Relaxed structures: BiF5

One point defect at a time was put into BiF5: F vacancy (1-fold site); H interstitial. The perfect cell has 24 atoms. Its lattice was held, and the atoms relaxed.

A neutral H interstitial in BiF5 (I4/m), 24-atom cell, relaxed in PBE+D3(BJ) (Quantum ESPRESSO) (doubtful):
25
Lattice="-6.6567 0 4.3446 -6.6567 0 -4.3446 0 -6.6567 -4.3446" pbc="T T T"
F -4.667 -6.298 -4.345
F -11.272 -5.933 -4.345
F -7.168 -4.816 -4.345
F -3.263 -3.394 -4.345
F -5.957 -2.091 -4.345
F -9.269 -5.213 -2.191
F -2.612 -5.213 -2.154
F -11.835 -4.005 -2.184
F -5.178 -4.005 -2.161
Bi -9.948 -3.338 -2.173
Bi -3.291 -3.338 -2.172
F -8.064 -2.659 -2.22
F -3.956 -1.455 -2.226
F -1.407 -2.659 -2.124
F -10.612 -1.455 -2.118
F -6.585 -0.065 -2.129
F -7.174 -4.369 0
H -6.696 -3.521 0
F -3.309 -3.259 0
F -6.073 -2.108 0
F -8.531 -0.711 0
F -1.878 -0.335 0
Bi -13.145 -0.133 0
Bi -6.621 -0.093 0
F -6.585 -0.065 2.129
